Relaxed structures: KAuS5

Shear strain was applied to KAuS5 between [010] and [001]. The strain is the decrease of the right angle between them, in hundredths of a radian. Only the atoms relaxed in the strained cells.

KAuS5 (Ibam), relaxed in PBE (VASP):
{"group": "Ibam", "cell": {"a": 8.979, "b": 11.03, "c": 15.718}, "sites": [["Au", "8g", 0, 0.3632, 0.25], ["K", "4a", 0, 0, 0.25], ["K", "4d", 0, 0.5, 0], ["S", "8j", 0.0727, 0.1634, 0.5], ["S", "16k", 0.1918, 0.3624, 0.3489], ["S", "16k", 0.2049, 0.1843, 0.3926]]}

KAuS5 (Ibam), +1.2% shear strain between [010] and [001], relaxed in PBE (VASP):
{"group": "C2/c", "cell": {"a": 19.094, "b": 8.979, "c": 11.03, "beta": 124.6}, "sites": [["Au", "8f", 0.0004, 0.2508, 0.8872], ["K", "4c", 0.25, 0.25, 0], ["K", "4e", 0, 0.2491, 0.25], ["S", "8f", 0.0985, 0.059, 0.7111], ["S", "8f", 0.0992, 0.4426, 0.9869], ["S", "8f", 0.1418, 0.4555, 0.2074], ["S", "8f", 0.1435, 0.0458, 0.5777], ["S", "8f", 0.2488, 0.3227, 0.3354]]}

KAuS5 (Ibam), +2.4% shear strain between [010] and [001], relaxed in PBE (VASP):
{"group": "C2/c", "cell": {"a": 18.986, "b": 8.979, "c": 11.031, "beta": 124.13}, "sites": [["Au", "8f", 0.0008, 0.2517, 0.8876], ["K", "4c", 0.25, 0.25, 0], ["K", "4e", 0, 0.2483, 0.25], ["S", "8f", 0.0982, 0.06, 0.7107], ["S", "8f", 0.0996, 0.4435, 0.9872], ["S", "8f", 0.141, 0.4564, 0.2065], ["S", "8f", 0.1444, 0.0467, 0.5785], ["S", "8f", 0.2474, 0.3227, 0.3341]]}

KAuS5 (Ibam), +3.6% shear strain between [010] and [001], relaxed in PBE (VASP):
{"group": "C2/c", "cell": {"a": 18.878, "b": 8.979, "c": 11.032, "beta": 123.67}, "sites": [["Au", "8f", 0.0013, 0.2527, 0.8882], ["K", "4c", 0.25, 0.25, 0], ["K", "4e", 0, 0.2475, 0.25], ["S", "8f", 0.0978, 0.0611, 0.7103], ["S", "8f", 0.1001, 0.4445, 0.9878], ["S", "8f", 0.1403, 0.4571, 0.2058], ["S", "8f", 0.1451, 0.0475, 0.5792], ["S", "8f", 0.2462, 0.3226, 0.3329]]}
